Relaxed structures: Ti4SnPN2

Films of Ti4SnPN2 with (11-20) faces were cut to different thicknesses. Each has the bulk's composition, and bare surfaces. Indices refer to the conventional cell of the ordered crystal (P-6m2). The in-plane lattice was held at the bulk's, and all atoms relaxed.

Ti4SnPN2 (P-6m2), relaxed in r2SCAN:
{"group": "P-6m2", "cell": {"a": 3.137, "c": 12.439}, "sites": [["N", "2h", "1/3", "2/3", 0.2712], ["P", "1b", 0, 0, 0.5], ["Sn", "1e", "2/3", "1/3", 0], ["Ti", "2g", 0, 0, 0.1855], ["Ti", "2i", "2/3", "1/3", 0.3632]]}

Ti4SnPN2 (P-6m2), relaxed in PBEsol:
{"group": "P-6m2", "cell": {"a": 3.105, "c": 12.398}, "sites": [["N", "2h", "1/3", "2/3", 0.2708], ["P", "1b", 0, 0, 0.5], ["Sn", "1e", "2/3", "1/3", 0], ["Ti", "2g", 0, 0, 0.1854], ["Ti", "2i", "2/3", "1/3", 0.3623]]}

The (11-20) surface of Ti4SnPN2 (P-6m2), 4.7 Å film, relaxed in r2SCAN:
24
Lattice="12.4399 0 0 0 5.4336 0 0 0 16.1039" pbc="T T F"
P 6.22 1.144 6.078
Sn 0 2.394 6.491
Ti 4.524 2.86 6.585
Ti 7.916 2.86 6.585
N 3.452 4.541 6.614
N 8.987 4.541 6.614
Ti 2.445 0.742 6.708
Ti 9.995 0.742 6.708
Ti 4.731 0.138 8.052
Ti 7.709 0.138 8.052
N 3.511 1.865 8.052
N 8.929 1.865 8.052
Ti 2.338 3.63 8.052
Ti 10.101 3.63 8.052
P 6.22 3.657 8.052
Sn 0 5.2 8.052
Ti 2.445 0.742 9.396
Ti 9.995 0.742 9.396
Ti 4.524 2.86 9.519
Ti 7.916 2.86 9.519
N 3.452 4.541 9.49
N 8.987 4.541 9.49
Sn 0 2.394 9.613
P 6.22 1.144 10.026

The (11-20) surface of Ti4SnPN2 (P-6m2), 4.7 Å film, relaxed in PBEsol:
24
Lattice="12.3976 0 0 0 5.3785 0 0 0 16.1039" pbc="T T F"
P 6.199 1.119 6.16
Sn 0 2.421 6.502
Ti 4.485 2.817 6.598
Ti 7.912 2.817 6.598
N 3.428 4.498 6.616
N 8.969 4.498 6.616
Ti 2.42 0.743 6.702
Ti 9.978 0.743 6.702
Ti 4.688 0.121 8.052
Ti 7.71 0.121 8.052
N 3.469 1.833 8.052
N 8.928 1.833 8.052
Ti 2.321 3.584 8.052
P 6.199 3.586 8.052
Ti 10.076 3.584 8.052
Sn 0 5.186 8.052
Ti 2.42 0.743 9.402
Ti 9.978 0.743 9.402
Ti 4.485 2.817 9.506
Ti 7.912 2.817 9.506
N 3.428 4.498 9.488
N 8.969 4.498 9.488
Sn 0 2.421 9.602
P 6.199 1.119 9.944

The (11-20) surface of Ti4SnPN2 (P-6m2), 6.2 Å film, relaxed in r2SCAN:
32
Lattice="12.4399 0 0 0 5.4336 0 0 0 17.6559" pbc="T T F"
P 6.22 1.187 6.173
Sn 0 2.458 6.241
Ti 2.361 0.749 6.618
Ti 10.079 0.749 6.618
Ti 4.452 2.833 6.611
Ti 7.988 2.833 6.611
N 3.381 4.523 6.628
N 9.059 4.523 6.628
Sn 0 5.302 7.853
Ti 4.575 0.076 8.015
Ti 7.865 0.076 8.015
N 3.394 1.828 8.042
N 9.046 1.828 8.042
P 6.22 3.655 8.007
Ti 2.289 3.613 8.06
Ti 10.151 3.613 8.06
Ti 2.289 0.896 9.596
P 6.22 0.938 9.649
Ti 10.151 0.896 9.596
Ti 4.575 2.792 9.641
Ti 7.865 2.792 9.641
N 3.394 4.545 9.613
N 9.046 4.545 9.613
Sn 0 2.586 9.803
Ti 4.452 0.117 11.045
Ti 7.988 0.117 11.045
N 3.381 1.806 11.028
N 9.059 1.806 11.028
Ti 2.361 3.465 11.038
Ti 10.079 3.465 11.038
Sn 0 5.175 11.415
P 6.22 3.904 11.483

The (11-20) surface of Ti4SnPN2 (P-6m2), 6.2 Å film, relaxed in PBEsol:
32
Lattice="12.3976 0 0 0 5.3785 0 0 0 17.6559" pbc="T T F"
P 6.199 1.159 6.282
Sn 0 2.484 6.316
Ti 2.339 0.739 6.643
Ti 10.059 0.739 6.643
Ti 4.429 2.806 6.635
Ti 7.968 2.806 6.635
N 3.36 4.476 6.63
N 9.037 4.476 6.63
Sn 0 5.254 7.886
Ti 4.547 0.069 8.023
Ti 7.851 0.069 8.023
N 3.372 1.807 8.047
N 9.025 1.807 8.047
P 6.199 3.607 8.019
Ti 2.281 3.572 8.073
Ti 10.117 3.572 8.073
Ti 2.281 0.883 9.582
P 6.199 0.918 9.637
Ti 10.117 0.883 9.582
Ti 4.547 2.758 9.632
Ti 7.851 2.758 9.632
N 3.372 4.497 9.608
N 9.025 4.497 9.608
Sn 0 2.564 9.77
Ti 4.429 0.117 11.021
Ti 7.968 0.117 11.021
N 3.36 1.787 11.026
N 9.037 1.787 11.026
Ti 2.339 3.428 11.013
Ti 10.059 3.428 11.013
Sn 0 5.173 11.34
P 6.199 3.848 11.374

The (11-20) surface of Ti4SnPN2 (P-6m2), 7.8 Å film, relaxed in r2SCAN:
40
Lattice="12.4399 0 0 0 5.4336 0 0 0 19.2078" pbc="T T F"
P 6.22 1.166 6.172
Sn 0 2.485 6.258
Ti 2.376 0.773 6.633
Ti 10.064 0.773 6.633
Ti 4.451 2.822 6.602
Ti 7.989 2.822 6.602
N 3.384 4.53 6.631
N 9.056 4.53 6.631
Sn 0 5.332 7.86
Ti 4.616 0.074 7.974
Ti 7.824 0.074 7.974
Ti 2.283 3.612 8.044
P 6.22 3.635 8.006
Ti 10.157 3.612 8.044
N 3.389 1.817 8.053
N 9.051 1.817 8.053
Ti 2.337 0.873 9.604
Ti 10.103 0.873 9.604
P 6.22 0.967 9.604
Sn 0 2.595 9.604
Ti 4.496 2.74 9.604
Ti 7.943 2.74 9.604
N 3.384 4.54 9.604
N 9.056 4.54 9.604
Ti 4.616 0.074 11.234
Ti 7.824 0.074 11.234
N 3.389 1.817 11.155
N 9.051 1.817 11.155
Ti 2.283 3.612 11.164
P 6.22 3.635 11.202
Ti 10.157 3.612 11.164
Sn 0 5.332 11.348
Ti 2.376 0.773 12.575
Ti 10.064 0.773 12.575
Ti 4.451 2.822 12.605
Ti 7.989 2.822 12.605
N 3.384 4.53 12.577
N 9.056 4.53 12.577
Sn 0 2.485 12.95
P 6.22 1.166 13.036

The (11-20) surface of Ti4SnPN2 (P-6m2), 7.8 Å film, relaxed in PBEsol:
40
Lattice="12.3976 0 0 0 5.3785 0 0 0 19.2078" pbc="T T F"
P 6.199 1.151 6.273
Sn 0 2.488 6.295
Ti 4.433 2.801 6.636
Ti 7.965 2.801 6.636
N 3.365 4.486 6.643
N 9.033 4.486 6.643
Ti 2.352 0.762 6.657
Ti 10.046 0.762 6.657
Sn 0 5.282 7.887
Ti 4.581 0.063 8.014
Ti 7.817 0.063 8.014
P 6.199 3.587 8.039
N 3.368 1.794 8.058
N 9.03 1.794 8.058
Ti 2.274 3.573 8.066
Ti 10.124 3.573 8.066
Ti 2.319 0.868 9.604
Ti 10.078 0.868 9.604
P 6.199 0.957 9.604
Sn 0 2.577 9.604
Ti 4.465 2.705 9.604
Ti 7.932 2.705 9.604
N 3.366 4.494 9.604
N 9.032 4.494 9.604
N 3.368 1.794 11.15
N 9.03 1.794 11.15
Ti 2.274 3.573 11.141
Ti 10.124 3.573 11.141
Ti 4.581 0.063 11.194
Ti 7.817 0.063 11.194
P 6.199 3.587 11.168
Sn 0 5.282 11.32
Ti 2.352 0.762 12.551
Ti 10.046 0.762 12.551
Ti 4.433 2.801 12.572
Ti 7.965 2.801 12.572
N 3.365 4.486 12.565
N 9.033 4.486 12.565
P 6.199 1.151 12.934
Sn 0 2.488 12.913
